Relaxed structures: Sn4S3Se2Te3

One point defect at a time was put into Sn4S3Se2Te3: S-on-Sn antisite (site 1 of 4); S-on-Sn antisite (site 2 of 4). The perfect cell has 36 atoms. Its lattice was held, and the atoms relaxed.

Sn4S3Se2Te3 (P3m1), relaxed in r2SCAN+D3(BJ):
{"group": "P3m1", "cell": {"a": 3.864, "c": 25.204}, "sites": [["S", "1a", 0, 0, 0.2477], ["S", "1a", 0, 0, 0.5027], ["S", "1c", "2/3", "1/3", 0.1355], ["Se", "1a", 0, 0, 0.7403], ["Se", "1c", "2/3", "1/3", 0.6203], ["Sn", "1b", "1/3", "2/3", 0.0798], ["Sn", "1b", "1/3", "2/3", 0.5588], ["Sn", "1c", "2/3", "1/3", 0.3037], ["Sn", "1c", "2/3", "1/3", 0.8025], ["Te", "1a", 0, 0, 0.0068], ["Te", "1b", "1/3", "2/3", 0.3763], ["Te", "1b", "1/3", "2/3", 0.8756]]}

Sn4S3Se2Te3 (P3m1), relaxed in rVV10:
{"group": "P3m1", "cell": {"a": 3.947, "c": 24.803}, "sites": [["S", "1a", 0, 0, 0.4987], ["S", "1a", 0, 0, 0.7559], ["S", "1c", "2/3", "1/3", 0.8616], ["Se", "1a", 0, 0, 0.2642], ["Se", "1c", "2/3", "1/3", 0.3753], ["Sn", "1b", "1/3", "2/3", 0.4398], ["Sn", "1b", "1/3", "2/3", 0.9192], ["Sn", "1c", "2/3", "1/3", 0.1992], ["Sn", "1c", "2/3", "1/3", 0.6976], ["Te", "1a", 0, 0, 0.9981], ["Te", "1b", "1/3", "2/3", 0.1205], ["Te", "1b", "1/3", "2/3", 0.6199]]}

A neutral S-on-Sn antisite (site 1 of 4) in Sn4S3Se2Te3 (P3m1), 36-atom cell, relaxed in r2SCAN+D3(BJ):
{"group": "P31m", "cell": {"a": 6.692, "c": 25.204}, "sites": [["S", "1a", 0, 0, 0.1349], ["S", "1a", 0, 0, 0.3326], ["S", "2b", "1/3", "2/3", 0.1345], ["S", "3c", 0, 0.6525, 0.2468], ["S", "3c", 0, 0.6656, 0.503], ["Se", "1a", 0, 0, 0.6203], ["Se", "2b", "1/3", "2/3", 0.6207], ["Se", "3c", 0, 0.6669, 0.74], ["Sn", "1a", 0, 0, 0.8023], ["Sn", "2b", "1/3", "2/3", 0.2922], ["Sn", "2b", "1/3", "2/3", 0.8022], ["Sn", "3c", 0, 0.3326, 0.0794], ["Sn", "3c", 0, 0.3339, 0.5592], ["Te", "3c", 0, 0.3328, 0.3775], ["Te", "3c", 0, 0.3335, 0.8753], ["Te", "3c", 0, 0.6665, 0.0058]]}

A neutral S-on-Sn antisite (site 1 of 4) in Sn4S3Se2Te3 (P3m1), 36-atom cell, relaxed in rVV10:
{"group": "P31m", "cell": {"a": 6.837, "c": 24.803}, "sites": [["S", "1a", 0, 0, 0.139], ["S", "1a", 0, 0, 0.3358], ["S", "2b", "1/3", "2/3", 0.1379], ["S", "3c", 0, 0.653, 0.2448], ["S", "3c", 0, 0.6651, 0.5], ["Se", "1a", 0, 0, 0.6231], ["Se", "2b", "1/3", "2/3", 0.6237], ["Se", "3c", 0, 0.6675, 0.7349], ["Sn", "1a", 0, 0, 0.8003], ["Sn", "2b", "1/3", "2/3", 0.2921], ["Sn", "2b", "1/3", "2/3", 0.7998], ["Sn", "3c", 0, 0.3318, 0.0811], ["Sn", "3c", 0, 0.3343, 0.5591], ["Te", "3c", 0, 0.3343, 0.8787], ["Te", "3c", 0, 0.3358, 0.3814], ["Te", "3c", 0, 0.6664, 0.0016]]}

A neutral S-on-Sn antisite (site 2 of 4) in Sn4S3Se2Te3 (P3m1), 36-atom cell, relaxed in r2SCAN+D3(BJ):
{"group": "P31m", "cell": {"a": 6.692, "c": 25.204}, "sites": [["S", "1a", 0, 0, 0.0528], ["S", "3c", 0, 0.3321, 0.2496], ["S", "3c", 0, 0.3335, 0.5033], ["S", "3c", 0, 0.6555, 0.1357], ["Se", "3c", 0, 0.3338, 0.739], ["Se", "3c", 0, 0.6668, 0.6208], ["Sn", "1a", 0, 0, 0.5592], ["Sn", "2b", "1/3", "2/3", 0.0907], ["Sn", "2b", "1/3", "2/3", 0.5593], ["Sn", "3c", 0, 0.6668, 0.8011], ["Sn", "3c", 0, 0.6674, 0.3053], ["Te", "1a", 0, 0, 0.3787], ["Te", "1a", 0, 0, 0.8738], ["Te", "2b", "1/3", "2/3", 0.3781], ["Te", "2b", "1/3", "2/3", 0.8739], ["Te", "3c", 0, 0.3292, 0.0057]]}

A neutral S-on-Sn antisite (site 2 of 4) in Sn4S3Se2Te3 (P3m1), 36-atom cell, relaxed in rVV10:
{"group": "P31m", "cell": {"a": 6.837, "c": 24.803}, "sites": [["S", "1a", 0, 0, 0.0555], ["S", "3c", 0, 0.3315, 0.2459], ["S", "3c", 0, 0.3338, 0.5012], ["S", "3c", 0, 0.6581, 0.1388], ["Se", "3c", 0, 0.3343, 0.7341], ["Se", "3c", 0, 0.6671, 0.6244], ["Sn", "1a", 0, 0, 0.5599], ["Sn", "2b", "1/3", "2/3", 0.0918], ["Sn", "2b", "1/3", "2/3", 0.56], ["Sn", "3c", 0, 0.6667, 0.799], ["Sn", "3c", 0, 0.6679, 0.3037], ["Te", "1a", 0, 0, 0.3824], ["Te", "1a", 0, 0, 0.8776], ["Te", "2b", "1/3", "2/3", 0.3813], ["Te", "2b", "1/3", "2/3", 0.8779], ["Te", "3c", 0, 0.3261, 0.0038]]}
